Relaxed structures: Al2Cu

Hydrostatic pressure was applied to Al2Cu. The atoms and the lattice relaxed at each pressure.

Al2Cu (I4/mcm), at 1.5 GPa, relaxed in PBEsol (VASP):
{"group": "I4/mcm", "cell": {"a": 5.97, "c": 4.81}, "sites": [["Al", "8h", 0.1592, 0.3408, 0.5], ["Cu", "4a", 0, 0, 0.25]]}

Al2Cu (I4/mcm), at 1.5 GPa, relaxed in LDA (ABINIT):
{"group": "I4/mcm", "cell": {"a": 5.902, "c": 4.756}, "sites": [["Al", "8h", 0.1594, 0.3406, 0.5], ["Cu", "4a", 0, 0, 0.25]]}

Al2Cu (I4/mcm), at 3 GPa, relaxed in LDA (ABINIT):
{"group": "I4/mcm", "cell": {"a": 5.879, "c": 4.737}, "sites": [["Al", "8h", 0.1592, 0.3408, 0.5], ["Cu", "4a", 0, 0, 0.25]]}

Al2Cu (I4/mcm), at 6 GPa, relaxed in LDA (ABINIT):
{"group": "I4/mcm", "cell": {"a": 5.837, "c": 4.701}, "sites": [["Al", "8h", 0.159, 0.341, 0.5], ["Cu", "4a", 0, 0, 0.25]]}
